Crystal record: ZnPSe2S (P-1)

This crystal was derived from ZnPS3 (R-3) by replacing 66.7% of the S by Se in an ordered pattern.

How was it computed?
The geometry is from HSE06+D3 (VASP, 450 eV cutoff) under symmetry constraints. Values from r2SCAN+D3(BJ) (our DFT code) follow a separate relaxation.

Computing times, on virtual CPUs of a shared AMD EPYC server
Method | k-points | One run
HSE06+D3 (VASP) | 2×2×2 | not given
r2SCAN+D3(BJ) (our DFT code) | 5×5×5 | 3.2 min on 1 CPU
r2SCAN+rVV10 (our DFT code) | 5×5×5 | 66 s on 1 CPU
DD-RSH-CAM (VASP) | 3×3×3 | not given
G0W0@r2SCAN (VASP) | 3×3×3 | not given
evGW0@PBEsol (VASP) | 2×2×2 | not given
One run is the wall time to compute the 10-atom cell from scratch, at fixed geometry with those k-points, plus any analysis of its bands, orbitals and charges, which differs between methods. One run of DD-RSH-CAM (VASP) leaves out the run for its permittivity. Semilocal runs correct the energies, forces and stresses of HSE06+D3 (VASP) for a coarse k-mesh, and a single run's time leaves them out.

The formation energy's elemental references include orthorhombic P and the S8 molecule. HSE06+D3 (VASP): In tests on layered crystals, this functional mostly had a layer's own lattice within 1%, but put the layers 2 to 3% too far apart. The HSE06+D3 k-mesh is coarse, which can put its gap about 0.1 eV off.

Where are the atoms?
data_ZnPSe2S
_symmetry_space_group_name_H-M 'P-1'
_symmetry_Int_Tables_number 2
_cell_length_a 6.107
_cell_length_b 6.19
_cell_length_c 7.595
_cell_angle_alpha 90.48
_cell_angle_beta 113.25
_cell_angle_gamma 119.47
loop_
_atom_site_label
_atom_site_fract_x
_atom_site_fract_y
_atom_site_fract_z
P1 0.1144 0.5531 0.6626
Se1 0.1697 0.7536 0.249
Se2 0.8384 0.0837 0.2493
S1 0.5188 0.423 0.2681
Zn1 0.3364 0.1704 0.5022

What does the calculation predict?
Property | Method and value
Band gap (eV) | HSE06+D3 gives 2.59, r2SCAN+D3(BJ) gives 1.95
Formation energy (eV/atom) | r2SCAN+D3(BJ) gives −0.450
Volume per atom (Å³) | HSE06+D3 gives 22.22, r2SCAN+D3(BJ) gives 21.69

In HSE06+D3 the gap is indirect. The self-consistent evGW0@PBEsol in the program VASP gives a band gap of 2.69 eV. rVV10 in our DFT code disagrees on the band gap, giving 1.12 eV. VdW-DF2 in the program VASP has no result, as its relaxation didn't settle in 14 steps.

What is known of its stability?
At 0 K, HSE06+D3 finds no imaginary vibration at the zone centre. Its HSE06+D3 energy of mixing from ZnPS3 and ZnPSe3 in the R-3 structure is +3 meV/atom.